Relaxed structures: HfZr3Nb

The outermost plane of Zr on both faces of a (010) film of HfZr3Nb was replaced by Sc, Ti or Ta. The film has 20 atoms in its cell. They relaxed, at the in-plane lattice that an earlier step gave it.

A (010) film of HfZr3Nb, about 14 Å thick (on the ordered crystal's own axes), relaxed in PBEsol:
20
Lattice="9.8223 -0.0002 0 -0.0772 3.0691 0 0 0 26.8086" pbc="T T F"
Zr 8.618 1.182 6.751
Zr 1.07 2.927 7.942
Zr 6.151 3.055 7.931
Hf 3.717 1.727 9.275
Nb 8.463 2.073 9.318
Nb 6.171 1.068 10.529
Hf 1.108 1.293 10.627
Zr 3.712 0.081 11.907
Zr 8.363 3.042 11.959
Zr 5.979 1.678 13.337
Zr 1.134 2.64 13.471
Zr 8.572 1.275 14.849
Zr 3.478 1.167 14.901
Hf 6.005 3.024 16.182
Nb 1.019 0.18 16.279
Nb 8.472 2.244 17.491
Hf 3.397 2.59 17.534
Zr 0.962 1.263 18.878
Zr 6.044 1.39 18.866
Zr 8.395 0.066 20.057

A (010) film of HfZr3Nb, about 14 Å thick (on the ordered crystal's own axes), with Sc for the outermost Zr, relaxed in PBEsol:
20
Lattice="9.8223 -0.0002 0 -0.0772 3.0691 0 0 0 26.3053" pbc="T T F"
Sc 8.563 1.231 6.405
Zr 1.027 2.925 7.723
Zr 6.065 3.05 7.685
Hf 3.676 1.668 8.997
Nb 8.378 2.08 9.067
Nb 6.134 1.016 10.28
Hf 1.054 1.302 10.349
Zr 3.695 0.018 11.655
Zr 8.347 3.055 11.712
Zr 5.987 1.64 13.079
Zr 1.126 2.678 13.226
Zr 8.588 1.262 14.593
Zr 3.495 1.23 14.65
Nb 1.057 0.232 16.025
Hf 6.059 3.015 15.956
Nb 8.557 2.237 17.239
Hf 3.437 2.649 17.308
Zr 1.049 1.268 18.621
Zr 6.086 1.392 18.582
Sc 8.45 0.017 19.9

A (010) film of HfZr3Nb, about 14 Å thick (on the ordered crystal's own axes), with Ti for the outermost Zr, relaxed in PBEsol:
20
Lattice="9.8223 -0.0002 0 -0.0772 3.0691 0 0 0 26.3053" pbc="T T F"
Ti 8.564 1.228 6.726
Zr 6.196 0.043 7.695
Zr 0.995 2.945 7.699
Hf 3.687 1.736 8.988
Nb 8.414 2.098 9.094
Nb 6.11 1.055 10.306
Hf 1.089 1.315 10.366
Zr 3.686 0.055 11.637
Zr 8.349 3.051 11.717
Zr 5.978 1.652 13.077
Zr 1.135 2.665 13.228
Zr 8.587 1.266 14.588
Zr 3.505 1.194 14.668
Hf 6.024 3.002 15.939
Nb 1.081 0.194 15.999
Nb 8.522 2.22 17.212
Hf 3.426 2.582 17.317
Zr 0.994 1.205 18.61
Zr 6.118 1.372 18.606
Ti 8.448 0.02 19.579

A (010) film of HfZr3Nb, about 14 Å thick (on the ordered crystal's own axes), with Ta for the outermost Zr, relaxed in PBEsol:
20
Lattice="9.8223 -0.0002 0 -0.0772 3.0691 0 0 0 26.3053" pbc="T T F"
Ta 8.56 1.158 6.693
Zr 6.165 3.03 7.635
Zr 0.964 2.95 7.666
Hf 3.699 1.698 8.982
Nb 8.44 2.045 9.101
Nb 6.111 1.035 10.287
Hf 1.114 1.314 10.387
Zr 3.691 0.027 11.629
Zr 8.346 3.014 11.722
Zr 5.98 1.608 13.075
Zr 1.134 2.709 13.23
Zr 8.589 1.303 14.584
Zr 3.5 1.222 14.676
Hf 5.999 3.003 15.919
Nb 1.079 0.213 16.018
Nb 8.495 2.272 17.204
Hf 3.414 2.619 17.323
Zr 6.149 1.368 18.639
Zr 0.948 1.288 18.671
Ta 8.453 0.09 19.612
